Relaxed structures: NdTlS2

Films of NdTlS2 with (11-20) faces were cut to different thicknesses. Each has the bulk's composition, and bare surfaces. The in-plane lattice was held at the bulk's, and all atoms relaxed.

NdTlS2 (R-3m), spin-polarized, relaxed in PBEsol (our DFT code):
{"group": "R-3m", "cell": {"a": 4.108, "c": 21.802}, "sites": [["Nd", "3b", 0, 0, 0.5], ["S", "6c", 0, 0, 0.2346], ["Tl", "3a", 0, 0, 0]]}

NdTlS2 (R-3m), spin-polarized, relaxed in r2SCAN (VASP):
{"group": "R-3m", "cell": {"a": 4.164, "c": 22.283}, "sites": [["Nd", "3b", 0, 0, 0.5], ["S", "6c", 0, 0, 0.2342], ["Tl", "3a", 0, 0, 0]]}

The (11-20) surface of NdTlS2 (R-3m), 4.1 Å film, spin-polarized, relaxed in PBEsol (our DFT code):
8
Lattice="7.6461 -0.0165 0 -2.1926 6.7693 0 0 0 15.0429" pbc="T T F"
Tl -1.096 3.385 6.486
S 1.614 1.546 6.663
S 3.84 5.207 6.663
Nd 3.823 -0.008 6.841
Nd 2.727 3.376 8.201
S 4.936 1.822 8.38
S 0.518 4.93 8.38
Tl 0 0 8.557
